Monoclinic IrPtSi2 from first principles

This crystal was modelled from PtSi (Pnma) by making a 2 + 2 superlattice of Pt and Ir (010) planes.

r2SCAN: meta-GGA DFT (our DFT code), gave the structure
HSE06: hybrid DFT (our DFT code), relaxed for itself
MACE-MPA-0: machine-learned potential, relaxed for itself
HSEsol: hybrid DFT (our DFT code), relaxed for itself

Computing times, on virtual CPUs of a shared AMD EPYC server
Method | k-points | One run
r2SCAN (our DFT code) | 6×5×4 | 1.7 min on 1 CPU
r2SCAN (VASP) | 6×5×4 | not given
HSE06 (our DFT code) | 6×5×4 | 84 s on 6 CPUs
HSEsol (our DFT code) | 6×5×4 | 82 s on 6 CPUs
MACE-MPA-0 | n/a | under 1 s on 1 CPU
One run is the wall time to compute the 16-atom cell from scratch, at fixed geometry with those k-points, plus any analysis of its bands, orbitals and charges, which differs between methods.

HSE06 tends to make a metal's bands too wide and its moments too large, so a GGA is often nearer to measurement. HSEsol tends to make a metal's bands too wide and its moments too large, so a GGA is often nearer to measurement. HSEsol is HSE06's screened hybrid on PBEsol in place of PBE. The density of states is a broadened average over interpolated bands, and can be 20% or more from the value at the Fermi level itself.

The crystal is monoclinic, P21/c (No. 14), with a = 7.072 Å, b = 6.057 Å, c = 5.466 Å, β = 90.1°. Its sites are Si 4e (0.617, 0.427, 0.179), 4e (0.132, 0.416, 0.179); Ir 4e (0.375, 0.201, 0.002); Pt 4e (0.874, 0.200, 0.006).

At 0 K, MACE-MPA-0 finds no imaginary vibration in a supercell of 64 atoms.

Property | r2SCAN | HSE06 | MACE-MPA-0 | HSEsol
Formation energy (eV/atom) | −0.775 | −0.901 | −0.716 | n/a
Volume per atom (Å³) | 14.63 | 14.46 | 14.88 | 14.22
Bulk modulus (GPa) | n/a | n/a | 207 | n/a
Density of states within 0.4 eV of E_F (states/eV per atom) | 0.16 | 0.12 | n/a | 0.12

It has no band gap in r2SCAN. It has none in HSE06 or HSEsol either.